Relaxed structures: TiTaNb2C3

Films of TiTaNb2C3 with (11-20) faces were cut to different thicknesses. Each has the bulk's composition, and bare surfaces. Indices refer to the conventional cell of the ordered crystal (R3m). The in-plane lattice was held at the bulk's, and all atoms relaxed.

TiTaNb2C3 (R3m), relaxed in r2SCAN:
{"group": "R3m", "cell": {"a": 3.12, "c": 30.232}, "sites": [["C", "3a", 0, 0, 0.0041], ["C", "3a", 0, 0, 0.498], ["C", "3a", 0, 0, 0.914], ["Nb", "3a", 0, 0, 0.6241], ["Nb", "3a", 0, 0, 0.7919], ["Ta", "3a", 0, 0, 0.3756], ["Ti", "3a", 0, 0, 0.2073]]}

TiTaNb2C3 (R3m), relaxed in PBEsol:
{"group": "R3m", "cell": {"a": 3.099, "c": 30.002}, "sites": [["C", "3a", 0, 0, 0.0036], ["C", "3a", 0, 0, 0.4982], ["C", "3a", 0, 0, 0.914], ["Nb", "3a", 0, 0, 0.6242], ["Nb", "3a", 0, 0, 0.7921], ["Ta", "3a", 0, 0, 0.3757], ["Ti", "3a", 0, 0, 0.2073]]}

The (11-20) surface of TiTaNb2C3 (R3m), 4.7 Å film, relaxed in r2SCAN:
21
Lattice="10.2366 0.003 0 -0.9524 5.3191 0 0 0 16.1001" pbc="T T F"
C 7.156 2.298 6.531
C -0.238 2.741 6.51
C 4.097 5.186 6.516
Nb 8.72 1.014 6.629
Nb 3.643 1.269 6.613
Ti 5.663 3.73 6.663
Ta 0.52 4.585 6.724
C 0.001 0.102 8.05
Ti 6.17 1.093 8.05
Ta 0.937 1.972 8.05
C 4.631 2.591 8.05
Nb 8.304 3.419 8.05
Nb 3.098 4.114 8.05
C 6.68 4.907 8.05
Ti 5.663 3.73 9.438
Ta 0.52 4.585 9.376
Nb 8.72 1.014 9.472
Nb 3.643 1.269 9.487
C 7.156 2.298 9.57
C -0.238 2.741 9.59
C 4.097 5.186 9.584

The (11-20) surface of TiTaNb2C3 (R3m), 4.7 Å film, relaxed in PBEsol:
21
Lattice="10.1597 0.0015 0 -0.946 5.2834 0 0 0 16.1001" pbc="T T F"
C 7.113 2.269 6.538
C -0.259 2.718 6.522
C 4.059 5.174 6.53
Nb 8.676 0.957 6.637
Nb 3.621 1.314 6.609
Ti 5.613 3.697 6.662
Ta 0.511 4.559 6.712
C 0.008 0.085 8.05
Ti 6.131 1.083 8.05
Ta 0.938 1.954 8.05
C 4.591 2.576 8.05
Nb 8.243 3.384 8.05
Nb 3.059 4.107 8.05
C 6.63 4.862 8.05
Ti 5.613 3.697 9.438
Ta 0.511 4.559 9.388
Nb 8.676 0.957 9.463
Nb 3.621 1.314 9.491
C 7.113 2.269 9.562
C -0.259 2.718 9.578
C 4.059 5.174 9.57

The (11-20) surface of TiTaNb2C3 (R3m), 6.2 Å film, relaxed in r2SCAN:
28
Lattice="10.2366 0.003 0 -0.9524 5.3191 0 0 0 17.6502" pbc="T T F"
Nb 8.692 1.013 6.537
Nb 3.635 1.348 6.505
C -0.298 2.768 6.506
C 4.049 5.194 6.549
C 7.171 2.273 6.576
Ti 5.666 3.71 6.699
Ta 0.549 4.595 6.671
Ta 0.952 1.959 7.944
C 6.73 4.918 7.941
C 0.155 0.033 8.015
Ti 6.136 1.066 8.026
C 4.584 2.58 7.997
Nb 3.067 4.133 8.048
Nb 8.366 3.42 8.076
Nb 8.842 0.76 9.574
Nb 3.543 1.473 9.602
C -0.321 2.693 9.635
Ti 5.66 3.725 9.624
C 7.206 2.258 9.709
Ta 0.476 4.618 9.707
C 4.108 5.24 9.653
Ti 6.142 1.05 10.951
Ta 1.025 1.935 10.979
C 0.179 0.108 11.145
C 4.525 2.534 11.101
Nb 8.216 3.673 11.114
Nb 3.159 4.007 11.145
C 6.695 4.933 11.074

The (11-20) surface of TiTaNb2C3 (R3m), 6.2 Å film, relaxed in PBEsol:
28
Lattice="10.1597 0.0015 0 -0.946 5.2834 0 0 0 17.6502" pbc="T T F"
Nb 3.612 1.368 6.529
C -0.313 2.759 6.5
Nb 8.651 0.95 6.565
C 7.136 2.246 6.586
C 4.006 5.16 6.559
Ti 5.628 3.677 6.702
Ta 0.532 4.582 6.67
C 0.136 0.039 8.032
Ti 6.102 1.057 8.039
Ta 0.929 1.963 7.957
C 4.557 2.566 8.017
C 6.681 4.878 7.959
Nb 8.301 3.391 8.074
Nb 3.044 4.103 8.061
Nb 8.774 0.749 9.576
Nb 3.517 1.461 9.589
C -0.337 2.681 9.618
Ti 5.629 3.699 9.611
C 4.084 5.207 9.634
C 7.154 2.236 9.691
Ta 0.456 4.605 9.693
Ti 6.101 1.035 10.948
Ta 1.005 1.94 10.981
C 0.16 0.117 11.15
C 4.479 2.518 11.091
Nb 8.178 3.592 11.085
Nb 3.139 4.009 11.121
C 6.663 4.888 11.064

The (11-20) surface of TiTaNb2C3 (R3m), 7.8 Å film, relaxed in r2SCAN:
35
Lattice="10.2366 0.003 0 -0.9524 5.3191 0 0 0 19.2002" pbc="T T F"
Nb 8.72 1.02 6.54
Nb 3.647 1.376 6.529
C 7.135 2.265 6.539
C -0.275 2.745 6.508
C 4.048 5.202 6.537
Ti 5.644 3.718 6.695
Ta 0.584 4.586 6.696
C 6.73 4.899 7.946
C 0.103 0.065 7.975
Ta 0.96 1.991 8.016
C 4.589 2.588 8.032
Nb 8.331 3.385 8.005
Nb 3.066 4.149 8.035
Ti 6.169 1.081 8.064
Nb 8.846 0.738 9.6
Nb 3.574 1.431 9.6
C 7.211 2.239 9.6
C -0.33 2.686 9.6
Ti 5.643 3.723 9.6
Ta 0.42 4.644 9.6
C 4.133 5.256 9.6
Ti 6.169 1.081 11.136
C 0.103 0.065 11.225
Ta 0.96 1.991 11.185
C 4.589 2.588 11.168
Nb 8.331 3.385 11.196
Nb 3.066 4.149 11.165
C 6.73 4.899 11.255
Ti 5.644 3.718 12.505
Ta 0.584 4.586 12.504
Nb 8.72 1.02 12.66
Nb 3.647 1.376 12.671
C 7.135 2.265 12.661
C -0.275 2.745 12.693
C 4.048 5.202 12.663

The (11-20) surface of TiTaNb2C3 (R3m), 7.8 Å film, relaxed in PBEsol:
35
Lattice="10.1597 0.0015 0 -0.946 5.2834 0 0 0 19.2002" pbc="T T F"
Nb 3.621 1.401 6.549
C -0.288 2.72 6.518
Nb 8.675 0.953 6.573
C 7.099 2.241 6.559
C 4.011 5.184 6.559
Ti 5.604 3.689 6.709
Ta 0.564 4.56 6.693
C 0.09 0.056 7.992
Ta 0.95 1.974 8.026
Nb 8.269 3.359 8.021
Nb 3.038 4.128 8.05
C 6.678 4.861 7.973
Ti 6.129 1.077 8.072
C 4.558 2.58 8.053
Nb 8.777 0.72 9.6
Nb 3.55 1.437 9.6
C 7.159 2.223 9.6
C -0.336 2.667 9.6
Ti 5.609 3.707 9.6
Ta 0.419 4.617 9.6
C 4.098 5.23 9.6
Ti 6.129 1.077 11.128
C 4.558 2.58 11.147
C 0.09 0.056 11.208
Ta 0.95 1.974 11.175
Nb 8.269 3.359 11.179
Nb 3.038 4.128 11.15
C 6.678 4.861 11.227
Ti 5.604 3.689 12.491
Ta 0.564 4.56 12.508
Nb 8.675 0.953 12.627
C 7.099 2.241 12.641
C 4.011 5.184 12.642
Nb 3.621 1.401 12.651
C -0.288 2.72 12.682
